Relaxed structures: WMo5Al2

In WMo5Al2, one W atom in 4 was replaced by Ti or Mn. All runs used one cell of 32 atoms, in which the atoms and the lattice relaxed.

WMo5Al2 (P-4m2), relaxed in r2SCAN+rVV10:
{"group": "P-4m2", "cell": {"a": 4.928, "c": 4.964}, "sites": [["Al", "2g", 0, 0.5, 0.7483], ["Mo", "1d", 0, 0, 0.5], ["Mo", "4k", 0.2497, 0.5, 0.2484], ["W", "1a", 0, 0, 0]]}

Ti substituting for W in WMo5Al2 (P-4m2), 1 in 4, relaxed in r2SCAN:
{"group": "I-4m2", "cell": {"a": 9.895, "c": 9.918}, "sites": [["Al", "8i", 0, 0.2494, 0.3746], ["Al", "8i", 0, 0.2495, 0.8748], ["Mo", "2c", 0, 0.5, 0.25], ["Mo", "2d", 0, 0.5, 0.75], ["Mo", "4e", 0, 0, 0.2484], ["Mo", "16j", 0.1248, 0.2502, 0.6244], ["Mo", "16j", 0.125, 0.2509, 0.1251], ["Ti", "2a", 0, 0, 0], ["W", "2b", 0, 0, 0.5], ["W", "4f", 0, 0.5, 0.0002]]}

Ti substituting for W in WMo5Al2 (P-4m2), 1 in 4, relaxed in PBEsol:
{"group": "I-4m2", "cell": {"a": 9.848, "c": 9.866}, "sites": [["Al", "8i", 0, 0.2492, 0.3744], ["Al", "8i", 0, 0.2493, 0.8748], ["Mo", "2c", 0, 0.5, 0.25], ["Mo", "2d", 0, 0.5, 0.75], ["Mo", "4e", 0, 0, 0.2479], ["Mo", "16j", 0.1248, 0.2502, 0.6244], ["Mo", "16j", 0.1251, 0.251, 0.125], ["Ti", "2a", 0, 0, 0], ["W", "2b", 0, 0, 0.5], ["W", "4f", 0, 0.5, 0.0002]]}

Ti substituting for W in WMo5Al2 (P-4m2), 1 in 4, relaxed in r2SCAN+rVV10:
{"group": "I-4m2", "cell": {"a": 9.875, "c": 9.896}, "sites": [["Al", "8i", 0, 0.2494, 0.3746], ["Al", "8i", 0, 0.2494, 0.8749], ["Mo", "2c", 0, 0.5, 0.25], ["Mo", "2d", 0, 0.5, 0.75], ["Mo", "4e", 0, 0, 0.2483], ["Mo", "16j", 0.1248, 0.2502, 0.6244], ["Mo", "16j", 0.125, 0.2509, 0.125], ["Ti", "2a", 0, 0, 0], ["W", "2b", 0, 0, 0.5], ["W", "4f", 0, 0.5, 0.0002]]}

Ti substituting for W in WMo5Al2 (P-4m2), 1 in 4, relaxed in HSE06:
{"group": "I-4m2", "cell": {"a": 9.847, "c": 9.87}, "sites": [["Al", "8i", 0, 0.2491, 0.8749], ["Al", "8i", 0, 0.2493, 0.3745], ["Mo", "2c", 0, 0.5, 0.25], ["Mo", "2d", 0, 0.5, 0.75], ["Mo", "4e", 0, 0, 0.2483], ["Mo", "16j", 0.1248, 0.2503, 0.6244], ["Mo", "16j", 0.1251, 0.2509, 0.1251], ["Ti", "2a", 0, 0, 0], ["W", "2b", 0, 0, 0.5], ["W", "4f", 0, 0.5, 0.0001]]}

Ti substituting for W in WMo5Al2 (P-4m2), 1 in 4, relaxed in HSEsol:
{"group": "I-4m2", "cell": {"a": 9.792, "c": 9.812}, "sites": [["Al", "8i", 0, 0.2491, 0.8749], ["Al", "8i", 0, 0.2493, 0.3744], ["Mo", "2c", 0, 0.5, 0.25], ["Mo", "2d", 0, 0.5, 0.75], ["Mo", "4e", 0, 0, 0.2481], ["Mo", "16j", 0.1248, 0.2502, 0.6245], ["Mo", "16j", 0.1251, 0.2509, 0.125], ["Ti", "2a", 0, 0, 0], ["W", "2b", 0, 0, 0.5], ["W", "4f", 0, 0.5, 0.0001]]}

Mn substituting for W in WMo5Al2 (P-4m2), 1 in 4, relaxed in r2SCAN:
{"group": "I-4m2", "cell": {"a": 9.86, "c": 9.88}, "sites": [["Al", "8i", 0, 0.247, 0.8768], ["Al", "8i", 0, 0.2492, 0.3746], ["Mn", "2a", 0, 0, 0], ["Mo", "2c", 0, 0.5, 0.25], ["Mo", "2d", 0, 0.5, 0.75], ["Mo", "4e", 0, 0, 0.2439], ["Mo", "16j", 0.1247, 0.2503, 0.6251], ["Mo", "16j", 0.1247, 0.25, 0.1247], ["W", "2b", 0, 0, 0.5], ["W", "4f", 0, 0.5, 0.5007]]}

Mn substituting for W in WMo5Al2 (P-4m2), 1 in 4, relaxed in PBEsol:
{"group": "I-4m2", "cell": {"a": 9.813, "c": 9.829}, "sites": [["Al", "8i", 0, 0.247, 0.8766], ["Al", "8i", 0, 0.2492, 0.3744], ["Mn", "2a", 0, 0, 0], ["Mo", "2c", 0, 0.5, 0.25], ["Mo", "2d", 0, 0.5, 0.75], ["Mo", "4e", 0, 0, 0.244], ["Mo", "16j", 0.1247, 0.2502, 0.6251], ["Mo", "16j", 0.1248, 0.25, 0.1246], ["W", "2b", 0, 0, 0.5], ["W", "4f", 0, 0.5, 0.5007]]}

Mn substituting for W in WMo5Al2 (P-4m2), 1 in 4, relaxed in r2SCAN+rVV10:
{"group": "I-4m2", "cell": {"a": 9.84, "c": 9.859}, "sites": [["Al", "8i", 0, 0.247, 0.8768], ["Al", "8i", 0, 0.2492, 0.3746], ["Mn", "2a", 0, 0, 0], ["Mo", "2c", 0, 0.5, 0.25], ["Mo", "2d", 0, 0.5, 0.75], ["Mo", "4e", 0, 0, 0.2439], ["Mo", "16j", 0.1247, 0.2503, 0.6251], ["Mo", "16j", 0.1247, 0.25, 0.1247], ["W", "2b", 0, 0, 0.5], ["W", "4f", 0, 0.5, 0.5007]]}

Mn substituting for W in WMo5Al2 (P-4m2), 1 in 4, relaxed in HSE06:
{"group": "I-4m2", "cell": {"a": 9.809, "c": 9.836}, "sites": [["Al", "8i", 0, 0.2463, 0.877], ["Al", "8i", 0, 0.2491, 0.3747], ["Mn", "2a", 0, 0, 0], ["Mo", "2c", 0, 0.5, 0.25], ["Mo", "2d", 0, 0.5, 0.75], ["Mo", "4e", 0, 0, 0.2434], ["Mo", "16j", 0.1247, 0.2504, 0.6252], ["Mo", "16j", 0.1248, 0.25, 0.125], ["W", "2b", 0, 0, 0.5], ["W", "4f", 0, 0.5, 0.5008]]}

Mn substituting for W in WMo5Al2 (P-4m2), 1 in 4, relaxed in HSEsol:
{"group": "I-4m2", "cell": {"a": 9.754, "c": 9.778}, "sites": [["Al", "8i", 0, 0.2463, 0.877], ["Al", "8i", 0, 0.2491, 0.3747], ["Mn", "2a", 0, 0, 0], ["Mo", "2c", 0, 0.5, 0.25], ["Mo", "2d", 0, 0.5, 0.75], ["Mo", "4e", 0, 0, 0.2433], ["Mo", "16j", 0.1247, 0.2503, 0.6253], ["Mo", "16j", 0.1248, 0.25, 0.1249], ["W", "2b", 0, 0, 0.5], ["W", "4f", 0, 0.5, 0.5008]]}
